Relaxed structures: Ti2N2ClBr

In Ti2N2ClBr, every Ti atom was replaced by Zr or Hf. Each began in the structure of Ti2N2ClBr, and the atoms and the lattice relaxed within its symmetry.

Ti2N2ClBr (Pmm2), relaxed in PBE+D3(BJ) (VASP):
{"group": "Pmm2", "cell": {"a": 3.298, "b": 3.929, "c": 8.006}, "sites": [["Br", "1a", 0, 0, 0.3394], ["Cl", "1d", 0.5, 0.5, 0.6736], ["N", "1a", 0, 0, 0.9499], ["N", "1d", 0.5, 0.5, 0.0438], ["Ti", "1b", 0, 0.5, 0.9019], ["Ti", "1c", 0.5, 0, 0.0915]]}

Hf2N2ClBr (Pmm2), relaxed in PBE+D3(BJ) (VASP):
{"group": "Pmm2", "cell": {"a": 3.514, "b": 4.112, "c": 8.33}, "sites": [["Br", "1a", 0, 0, 0.3499], ["Cl", "1d", 0.5, 0.5, 0.6636], ["Hf", "1b", 0, 0.5, 0.8926], ["Hf", "1c", 0.5, 0, 0.1006], ["N", "1a", 0, 0, 0.9569], ["N", "1d", 0.5, 0.5, 0.0364]]}

Zr2N2ClBr (Pmm2), held on the lattice of Ti2N2ClBr, relaxed in PBE+D3(BJ) (VASP):
{"group": "Pmm2", "cell": {"a": 3.298, "b": 3.929, "c": 8.006}, "sites": [["Br", "1a", 0, 0, 0.3782], ["Cl", "1d", 0.5, 0.5, 0.6354], ["N", "1a", 0, 0, 0.9535], ["N", "1d", 0.5, 0.5, 0.0395], ["Zr", "1b", 0, 0.5, 0.8763], ["Zr", "1c", 0.5, 0, 0.1171]]}
